Relaxed structures: KNaGdTaO5

In KNaGdTaO5, one O atom in 20 (6-fold site) was replaced by N, Cl or Se. All runs used one cell of 36 atoms, in which the atoms and the lattice relaxed.

KNaGdTaO5 (P4/nmm), spin-polarized, relaxed in r2SCAN0:
{"group": "P4/nmm", "origin": 2, "cell": {"a": 5.646, "c": 8.186}, "sites": [["Gd", "2b", 0.25, 0.75, 0.5], ["K", "2a", 0.25, 0.75, 0], ["Na", "2c", 0.25, 0.25, 0.7591], ["O", "2c", 0.25, 0.25, 0.0365], ["O", "8j", 0.0186, 0.0186, 0.3321], ["Ta", "2c", 0.25, 0.25, 0.2605]]}

KNaGdTaO5 (P4/nmm), spin-polarized, relaxed in HSE06:
{"group": "P4/nmm", "origin": 2, "cell": {"a": 5.671, "c": 8.269}, "sites": [["Gd", "2b", 0.25, 0.75, 0.5], ["K", "2a", 0.25, 0.75, 0], ["Na", "2c", 0.25, 0.25, 0.2406], ["O", "2c", 0.25, 0.25, 0.9609], ["O", "8j", 0.0189, 0.0189, 0.6665], ["Ta", "2c", 0.25, 0.25, 0.7379]]}

N substituting for O (6-fold site) in KNaGdTaO5 (P4/nmm), 1 in 20, spin-polarized, relaxed in PBEsol:
{"group": "I4mm", "cell": {"a": 7.972, "c": 16.574}, "sites": [["Gd", "8c", 0.2495, 0.2495, 0.4998], ["K", "8c", 0.2496, 0.2496, 0.751], ["N", "2a", 0, 0, 0.2305], ["Na", "2a", 0, 0, 0.3723], ["Na", "2a", 0, 0, 0.8701], ["Na", "4b", 0, 0.5, 0.1303], ["O", "2a", 0, 0, 0.7309], ["O", "4b", 0, 0.5, 0.2698], ["O", "8d", 0, 0.2324, 0.5828], ["O", "8d", 0, 0.2345, 0.0808], ["O", "8d", 0, 0.267, 0.9168], ["O", "8d", 0, 0.268, 0.4184], ["Ta", "2a", 0, 0, 0.1156], ["Ta", "2a", 0, 0, 0.6191], ["Ta", "4b", 0, 0.5, 0.3815]]}

Cl substituting for O (6-fold site) in KNaGdTaO5 (P4/nmm), 1 in 20, spin-polarized, relaxed in PBEsol:
{"group": "I4mm", "cell": {"a": 8.036, "c": 16.824}, "sites": [["Cl", "2a", 0, 0, 0.2475], ["Gd", "8c", 0.2492, 0.2492, 0.9979], ["K", "8c", 0.2346, 0.2346, 0.7578], ["Na", "2a", 0, 0, 0.3966], ["Na", "2a", 0, 0, 0.8765], ["Na", "4b", 0, 0.5, 0.1285], ["O", "2a", 0, 0, 0.7272], ["O", "4b", 0, 0.5, 0.2701], ["O", "8d", 0, 0.2306, 0.5799], ["O", "8d", 0, 0.2367, 0.0777], ["O", "8d", 0, 0.2677, 0.9129], ["O", "8d", 0, 0.2711, 0.4189], ["Ta", "2a", 0, 0, 0.0972], ["Ta", "2a", 0, 0, 0.616], ["Ta", "4b", 0, 0.5, 0.3806]]}

Cl substituting for O (6-fold site) in KNaGdTaO5 (P4/nmm), 1 in 20, spin-polarized, relaxed in r2SCAN0:
{"group": "I4mm", "cell": {"a": 8.042, "c": 16.816}, "sites": [["Cl", "2a", 0, 0, 0.2499], ["Gd", "8c", 0.2498, 0.2498, 0.998], ["K", "8c", 0.2348, 0.2348, 0.7575], ["Na", "2a", 0, 0, 0.397], ["Na", "2a", 0, 0, 0.8759], ["Na", "4b", 0, 0.5, 0.1288], ["O", "2a", 0, 0, 0.7268], ["O", "4b", 0, 0.5, 0.2707], ["O", "8d", 0, 0.2291, 0.5807], ["O", "8d", 0, 0.2365, 0.0777], ["O", "8d", 0, 0.2688, 0.9119], ["O", "8d", 0, 0.2724, 0.4188], ["Ta", "2a", 0, 0, 0.0956], ["Ta", "2a", 0, 0, 0.6166], ["Ta", "4b", 0, 0.5, 0.3803]]}

Cl substituting for O (6-fold site) in KNaGdTaO5 (P4/nmm), 1 in 20, spin-polarized, relaxed in HSE06:
{"group": "I4mm", "cell": {"a": 8.074, "c": 17.049}, "sites": [["Cl", "2a", 0, 0, 0.2482], ["Gd", "8c", 0.2497, 0.2497, 0.498], ["K", "8c", 0.2347, 0.2347, 0.7581], ["Na", "2a", 0, 0, 0.3951], ["Na", "2a", 0, 0, 0.8781], ["Na", "4b", 0, 0.5, 0.1284], ["O", "2a", 0, 0, 0.7247], ["O", "4b", 0, 0.5, 0.2726], ["O", "8d", 0, 0.2289, 0.5798], ["O", "8d", 0, 0.2361, 0.0766], ["O", "8d", 0, 0.2692, 0.9128], ["O", "8d", 0, 0.2725, 0.4197], ["Ta", "2a", 0, 0, 0.0943], ["Ta", "2a", 0, 0, 0.6155], ["Ta", "4b", 0, 0.5, 0.3813]]}

Se substituting for O (6-fold site) in KNaGdTaO5 (P4/nmm), 1 in 20, spin-polarized, relaxed in PBEsol:
{"group": "I4mm", "cell": {"a": 8.005, "c": 17.246}, "sites": [["Gd", "8c", 0.2488, 0.2488, 0.4975], ["K", "8c", 0.2301, 0.2301, 0.7653], ["Na", "2a", 0, 0, 0.3936], ["Na", "2a", 0, 0, 0.8751], ["Na", "4b", 0, 0.5, 0.1287], ["O", "2a", 0, 0, 0.7232], ["O", "4b", 0, 0.5, 0.2742], ["O", "8d", 0, 0.231, 0.0701], ["O", "8d", 0, 0.231, 0.5784], ["O", "8d", 0, 0.2657, 0.9121], ["O", "8d", 0, 0.2716, 0.4212], ["Se", "2a", 0, 0, 0.2422], ["Ta", "2a", 0, 0, 0.1032], ["Ta", "2a", 0, 0, 0.6147], ["Ta", "4b", 0, 0.5, 0.3819]]}

Se substituting for O (6-fold site) in KNaGdTaO5 (P4/nmm), 1 in 20, spin-polarized, relaxed in r2SCAN0:
{"group": "I4mm", "cell": {"a": 8.016, "c": 17.204}, "sites": [["Gd", "8c", 0.249, 0.249, 0.4975], ["K", "8c", 0.2291, 0.2291, 0.7654], ["Na", "2a", 0, 0, 0.3939], ["Na", "2a", 0, 0, 0.8745], ["Na", "4b", 0, 0.5, 0.1291], ["O", "2a", 0, 0, 0.723], ["O", "4b", 0, 0.5, 0.2743], ["O", "8d", 0, 0.2293, 0.0707], ["O", "8d", 0, 0.2298, 0.5793], ["O", "8d", 0, 0.2668, 0.9109], ["O", "8d", 0, 0.2729, 0.4206], ["Se", "2a", 0, 0, 0.2427], ["Ta", "2a", 0, 0, 0.1038], ["Ta", "2a", 0, 0, 0.6152], ["Ta", "4b", 0, 0.5, 0.3813]]}

Se substituting for O (6-fold site) in KNaGdTaO5 (P4/nmm), 1 in 20, spin-polarized, relaxed in HSE06:
{"group": "I4mm", "cell": {"a": 8.045, "c": 17.478}, "sites": [["Gd", "8c", 0.2484, 0.2484, 0.4975], ["K", "8c", 0.2294, 0.2294, 0.7657], ["Na", "2a", 0, 0, 0.3916], ["Na", "2a", 0, 0, 0.878], ["Na", "4b", 0, 0.5, 0.1276], ["O", "2a", 0, 0, 0.7204], ["O", "4b", 0, 0.5, 0.2768], ["O", "8d", 0, 0.2289, 0.0697], ["O", "8d", 0, 0.2296, 0.5781], ["O", "8d", 0, 0.2672, 0.9122], ["O", "8d", 0, 0.2728, 0.4215], ["Se", "2a", 0, 0, 0.2404], ["Ta", "2a", 0, 0, 0.1026], ["Ta", "2a", 0, 0, 0.6138], ["Ta", "4b", 0, 0.5, 0.3826]]}
